Relaxed structures: In3Ga4AlN8

In In3Ga4AlN8, every N atom was replaced by P, As or Sb. Each began in the structure of In3Ga4AlN8, and the atoms and the lattice relaxed within its symmetry.

In3Ga4AlN8 (Pm), relaxed in LDA (CP2K):
{"group": "Pm", "cell": {"a": 5.362, "b": 3.275, "c": 11.418, "beta": 90.18}, "sites": [["Al", "1b", 0.5112, 0.5, 0.5832], ["Ga", "1a", 0.0036, 0, 0.6609], ["Ga", "1a", 0.9955, 0, 0.1687], ["Ga", "1b", 0.0022, 0.5, 0.4223], ["Ga", "1b", 0.9947, 0.5, 0.9147], ["In", "1a", 0.4964, 0, 0.822], ["In", "1a", 0.501, 0, 0.3432], ["In", "1b", 0.495, 0.5, 0.0826], ["N", "1a", 0.0969, 0, 0.8297], ["N", "1a", 0.101, 0, 0.3358], ["N", "1a", 0.6339, 0, 0.6481], ["N", "1a", 0.6407, 0, 0.173], ["N", "1b", 0.0968, 0.5, 0.0826], ["N", "1b", 0.1474, 0.5, 0.5846], ["N", "1b", 0.6395, 0.5, 0.913], ["N", "1b", 0.6442, 0.5, 0.4355]]}

In3Ga4AlP8 (Pm), relaxed in r2SCAN (VASP):
{"group": "Pm", "cell": {"a": 6.546, "b": 3.96, "c": 13.736, "beta": 90.03}, "sites": [["Al", "1b", 0.5042, 0.5, 0.5837], ["Ga", "1a", 0.0016, 0, 0.6638], ["Ga", "1a", 0.9967, 0, 0.1673], ["Ga", "1b", 0.0016, 0.5, 0.4201], ["Ga", "1b", 0.9967, 0.5, 0.9154], ["In", "1a", 0.497, 0, 0.8267], ["In", "1a", 0.4974, 0, 0.3392], ["In", "1b", 0.4949, 0.5, 0.0832], ["P", "1a", 0.1081, 0, 0.8315], ["P", "1a", 0.1088, 0, 0.3345], ["P", "1a", 0.6351, 0, 0.6556], ["P", "1a", 0.6383, 0, 0.1701], ["P", "1b", 0.1073, 0.5, 0.0829], ["P", "1b", 0.1344, 0.5, 0.5843], ["P", "1b", 0.6382, 0.5, 0.9144], ["P", "1b", 0.6398, 0.5, 0.4273]]}

In3Ga4AlP8 (Pm), relaxed in PBEsol (VASP):
{"group": "Pm", "cell": {"a": 6.525, "b": 3.95, "c": 13.686, "beta": 90.03}, "sites": [["Al", "1b", 0.5027, 0.5, 0.584], ["Ga", "1a", 0.0012, 0, 0.6639], ["Ga", "1a", 0.9977, 0, 0.1673], ["Ga", "1b", 0.0013, 0.5, 0.4199], ["Ga", "1b", 0.9982, 0.5, 0.9155], ["In", "1a", 0.4969, 0, 0.3391], ["In", "1a", 0.4972, 0, 0.8268], ["In", "1b", 0.4951, 0.5, 0.0831], ["P", "1a", 0.1085, 0, 0.8316], ["P", "1a", 0.1086, 0, 0.3345], ["P", "1a", 0.6352, 0, 0.6557], ["P", "1a", 0.6386, 0, 0.17], ["P", "1b", 0.1077, 0.5, 0.083], ["P", "1b", 0.1327, 0.5, 0.5843], ["P", "1b", 0.6389, 0.5, 0.9144], ["P", "1b", 0.6395, 0.5, 0.427]]}

In3Ga4AlP8 (Pm), relaxed in LDA (CP2K):
{"group": "Pm", "cell": {"a": 6.487, "b": 3.922, "c": 13.591, "beta": 90.03}, "sites": [["Al", "1b", 0.503, 0.5, 0.584], ["Ga", "1a", 0.0013, 0, 0.6638], ["Ga", "1a", 0.9975, 0, 0.1673], ["Ga", "1b", 0.0015, 0.5, 0.4199], ["Ga", "1b", 0.998, 0.5, 0.9154], ["In", "1a", 0.4968, 0, 0.3392], ["In", "1a", 0.4969, 0, 0.8267], ["In", "1b", 0.4945, 0.5, 0.0832], ["P", "1a", 0.1085, 0, 0.8315], ["P", "1a", 0.1087, 0, 0.3345], ["P", "1a", 0.6353, 0, 0.6555], ["P", "1a", 0.6386, 0, 0.17], ["P", "1b", 0.1075, 0.5, 0.083], ["P", "1b", 0.1335, 0.5, 0.5843], ["P", "1b", 0.6389, 0.5, 0.9144], ["P", "1b", 0.6396, 0.5, 0.4273]]}

In3Ga4AlAs8 (Pm), relaxed in r2SCAN (VASP):
{"group": "Pm", "cell": {"a": 6.79, "b": 4.112, "c": 14.254, "beta": 90.02}, "sites": [["Al", "1b", 0.5034, 0.5, 0.5838], ["As", "1a", 0.1093, 0, 0.3345], ["As", "1a", 0.1094, 0, 0.8315], ["As", "1a", 0.6338, 0, 0.6559], ["As", "1a", 0.6377, 0, 0.1699], ["As", "1b", 0.1086, 0.5, 0.0829], ["As", "1b", 0.1336, 0.5, 0.5843], ["As", "1b", 0.638, 0.5, 0.9145], ["As", "1b", 0.6382, 0.5, 0.4269], ["Ga", "1a", 0.0008, 0, 0.6638], ["Ga", "1a", 0.9974, 0, 0.1673], ["Ga", "1b", 0.0009, 0.5, 0.42], ["Ga", "1b", 0.9978, 0.5, 0.9154], ["In", "1a", 0.4974, 0, 0.339], ["In", "1a", 0.4979, 0, 0.827], ["In", "1b", 0.4956, 0.5, 0.0832]]}

In3Ga4AlAs8 (Pm), relaxed in PBEsol (VASP):
{"group": "Pm", "cell": {"a": 6.779, "b": 4.104, "c": 14.236, "beta": 90.02}, "sites": [["Al", "1b", 0.5022, 0.5, 0.5838], ["As", "1a", 0.1094, 0, 0.3346], ["As", "1a", 0.1097, 0, 0.8316], ["As", "1a", 0.6343, 0, 0.656], ["As", "1a", 0.6378, 0, 0.1698], ["As", "1b", 0.1087, 0.5, 0.083], ["As", "1b", 0.1324, 0.5, 0.5845], ["As", "1b", 0.638, 0.5, 0.9144], ["As", "1b", 0.6384, 0.5, 0.4265], ["Ga", "1a", 0.001, 0, 0.6642], ["Ga", "1a", 0.9982, 0, 0.1674], ["Ga", "1b", 0.0015, 0.5, 0.4202], ["Ga", "1b", 0.9986, 0.5, 0.9156], ["In", "1a", 0.497, 0, 0.3387], ["In", "1a", 0.4976, 0, 0.8267], ["In", "1b", 0.4953, 0.5, 0.0829]]}

In3Ga4AlAs8 (Pm), relaxed in LDA (CP2K):
{"group": "Pm", "cell": {"a": 6.731, "b": 4.073, "c": 14.125, "beta": 90.02}, "sites": [["Al", "1b", 0.5024, 0.5, 0.5839], ["As", "1a", 0.1094, 0, 0.3345], ["As", "1a", 0.1096, 0, 0.8316], ["As", "1a", 0.6341, 0, 0.6557], ["As", "1a", 0.6377, 0, 0.1699], ["As", "1b", 0.1085, 0.5, 0.0829], ["As", "1b", 0.133, 0.5, 0.5845], ["As", "1b", 0.638, 0.5, 0.9145], ["As", "1b", 0.6384, 0.5, 0.4269], ["Ga", "1a", 0.001, 0, 0.6641], ["Ga", "1a", 0.9981, 0, 0.1673], ["Ga", "1b", 0.0017, 0.5, 0.4201], ["Ga", "1b", 0.9985, 0.5, 0.9155], ["In", "1a", 0.497, 0, 0.3389], ["In", "1a", 0.4976, 0, 0.8267], ["In", "1b", 0.495, 0.5, 0.083]]}

In3Ga4AlSb8 (Pm), relaxed in r2SCAN (VASP):
{"group": "Pm", "cell": {"a": 7.334, "b": 4.441, "c": 15.387, "beta": 90.0}, "sites": [["Al", "1b", 0.5016, 0.5, 0.4163], ["Ga", "1a", 0.0008, 0, 0.3355], ["Ga", "1a", 0.9989, 0, 0.8326], ["Ga", "1b", 0.001, 0.5, 0.5805], ["Ga", "1b", 0.9989, 0.5, 0.084], ["In", "1a", 0.497, 0, 0.6624], ["In", "1a", 0.4975, 0, 0.172], ["In", "1b", 0.4959, 0.5, 0.917], ["Sb", "1a", 0.1112, 0, 0.6655], ["Sb", "1a", 0.1114, 0, 0.168], ["Sb", "1a", 0.6336, 0, 0.342], ["Sb", "1a", 0.637, 0, 0.8309], ["Sb", "1b", 0.111, 0.5, 0.9168], ["Sb", "1b", 0.1305, 0.5, 0.4158], ["Sb", "1b", 0.6368, 0.5, 0.5753], ["Sb", "1b", 0.637, 0.5, 0.0853]]}

In3Ga4AlSb8 (Pm), relaxed in PBEsol (VASP):
{"group": "Pm", "cell": {"a": 7.298, "b": 4.424, "c": 15.314, "beta": 90.0}, "sites": [["Al", "1b", 0.5011, 0.5, 0.5838], ["Ga", "1a", 0.0012, 0, 0.6648], ["Ga", "1a", 0.9989, 0, 0.1674], ["Ga", "1b", 0.0018, 0.5, 0.4196], ["Ga", "1b", 0.9992, 0.5, 0.9161], ["In", "1a", 0.497, 0, 0.3375], ["In", "1a", 0.4975, 0, 0.8278], ["In", "1b", 0.4956, 0.5, 0.0828], ["Sb", "1a", 0.1113, 0, 0.3345], ["Sb", "1a", 0.1115, 0, 0.8322], ["Sb", "1a", 0.6341, 0, 0.6579], ["Sb", "1a", 0.6365, 0, 0.1689], ["Sb", "1b", 0.1107, 0.5, 0.0833], ["Sb", "1b", 0.1299, 0.5, 0.5845], ["Sb", "1b", 0.6367, 0.5, 0.9146], ["Sb", "1b", 0.6371, 0.5, 0.4244]]}

In3Ga4AlSb8 (Pm), relaxed in LDA (CP2K):
{"group": "Pm", "cell": {"a": 7.233, "b": 4.382, "c": 15.166, "beta": 90.0}, "sites": [["Al", "1b", 0.5014, 0.5, 0.5839], ["Ga", "1a", 0.0012, 0, 0.6645], ["Ga", "1a", 0.9988, 0, 0.1673], ["Ga", "1b", 0.0016, 0.5, 0.4195], ["Ga", "1b", 0.9992, 0.5, 0.9159], ["In", "1a", 0.4968, 0, 0.3377], ["In", "1a", 0.4975, 0, 0.8279], ["In", "1b", 0.4953, 0.5, 0.083], ["Sb", "1a", 0.1113, 0, 0.3344], ["Sb", "1a", 0.1116, 0, 0.832], ["Sb", "1a", 0.6339, 0, 0.6578], ["Sb", "1a", 0.6364, 0, 0.1691], ["Sb", "1b", 0.1106, 0.5, 0.0832], ["Sb", "1b", 0.1307, 0.5, 0.5843], ["Sb", "1b", 0.6367, 0.5, 0.9147], ["Sb", "1b", 0.6369, 0.5, 0.4248]]}
